Zr2AuAg (Cmmm)

Zr2AuAg was derived from Zr2AuZn (Cmmm) by replacing Zn by Ag.

Method
r2SCAN: meta-GGA DFT (our DFT code), gave the structure
HSE06: hybrid DFT (our DFT code), relaxed for itself

Computing times, on virtual CPUs of a shared AMD EPYC server
Method | k-points | One run
r2SCAN (our DFT code) | 9×9×13 | 59 s on 1 CPU
r2SCAN (VASP) | 9×9×13 | not given
r2SCAN+rVV10 (our DFT code) | 9×9×13 | 37 s on 1 CPU
MS-PBEl (VASP) | 9×9×13 | not given
HSE06 (our DFT code) | 7×7×11 | 48 s on 4 CPUs
HSE03 (our DFT code) | 7×7×11 | 46 s on 4 CPUs
One run is the wall time to compute the 4-atom cell from scratch, at fixed geometry with those k-points, plus any analysis of its bands, orbitals and charges, which differs between methods.

The plasma energy is the unscreened one, from the bands' slopes on the Fermi surface, which was sampled on a fine grid of its own, and not on the k-mesh. It is not the plasmon's energy, which is shifted by transitions between bands. Among metals that have been measured, Drude fits to optical data mostly come within 10% of such values for simple and noble metals. They are up to about 40% lower for transition metals and their compounds, and lower still for strongly correlated ones. The mean over directions is a root mean square. Spin-orbit coupling can matter with Au: in tests on metals with 5d elements, it lowered the plasma energy by 5% typically and 17% at most. The product ρλ of resistivity and mean free path follows from the Fermi surface alone, which was sampled on a fine grid of its own, and not on the k-mesh. It assumes one mean free path λ for all electrons, and gives neither ρ nor λ by itself. The smaller it is, the less resistivity a thin film's or wire's surfaces add. As a guide to real films it is rough: among metals that have been measured, fits to resistivity against thickness match it for some, and are larger for most, at times tenfold. The mean over directions is a harmonic one. Spin-orbit coupling can matter with Au: in tests on W and Pt, it raised ρλ by 10 to 25%. HSE06 tends to make a metal's bands too wide and its moments too large, so a GGA is often nearer to measurement.

Structure
The crystal is orthorhombic (Cmmm). Its primitive cell in extended XYZ format, in Å:
4
Lattice="3.0347 -4.2194 0 3.0347 4.2194 0 0 0 3.0439" pbc="T T T"
Ag 0 0 1.522
Zr 1.517 2.11 0
Zr 1.517 -2.11 0
Au 3.035 0 1.522

Stability
At 0 K, r2SCAN finds no imaginary vibration at the zone centre.

Properties
Formation energy (eV/atom): r2SCAN gives −0.267, HSE06 gives −0.210
Volume per atom (Å³): r2SCAN gives 19.49, HSE06 gives 19.71
Drude plasma energy (mean over directions), in eV: r2SCAN gives 6.60
Resistivity times mean free path, ρλ (mean over directions), in 10⁻¹⁶ Ω m²: r2SCAN gives 6.70

It has no band gap in r2SCAN, and the states at the Fermi level are mainly Zr d. It has none in HSE06 or HSE03 either.